Computed properties of HfTaSnS6 (Cm)

This crystal was derived from HfVSnS6 (Cm; itself made from SnS2 by substitution) by replacing V by Ta.

rev-vdW-DF2: plane-wave DFT (VASP), gave the structure
HSE06+D3(BJ): hybrid DFT (VASP), at the rev-vdW-DF2 geometry

Computing times, on virtual CPUs of a shared Intel Xeon server
Method | k-points | One run
rev-vdW-DF2 (VASP) | 8×8×4 | not given
OFR2 (VASP) | 8×8×4 | not given
r2SCAN+D3(BJ) (GPAW) | 8×8×4 | 8 min on 8 CPUs
HSE06+D3(BJ) (VASP) | 8×8×4 | not given
One run is the wall time to compute the 9-atom cell from scratch, at fixed geometry with those k-points, plus any analysis of its bands, orbitals and charges, which differs between methods. HSE06+D3(BJ) (VASP) takes its exact exchange from every second k-point along each axis.

The formation energy's elemental references include the S8 molecule. HSE06+D3(BJ) tends to make a metal's bands too wide and its moments too large, so a GGA is often nearer to measurement. The density of states is a broadened average over interpolated bands, and can be 20% or more from the value at the Fermi level itself.

The crystal is monoclinic (Cm). Its primitive cell in extended XYZ format, in Å:
9
Lattice="0 -3.5411 0 -6.593 1.7706 -0.1883 2.2739 0 -8.2981" pbc="T T T"
S -2.224 0 -1.08
S -2.009 -1.771 -7.229
S -3.744 -1.771 -4.189
S -5.698 0 -1.747
S 1.468 -1.771 -6.635
S -0.751 0 -4.565
Ta -2.937 0 -5.738
Sn -1.457 -1.771 -2.79
Hf -4.244 -1.771 -8.459

Property | rev-vdW-DF2 | HSE06+D3(BJ)
Formation energy (eV/atom) | −1.103 | n/a
Volume per atom (Å³) | 21.69 | n/a
Density of states at E_F (states/eV per atom) | 0.24 | 0.15

It has no band gap in rev-vdW-DF2, and the states at the Fermi level are mainly Ta d and S p. It has none in HSE06+D3(BJ) either.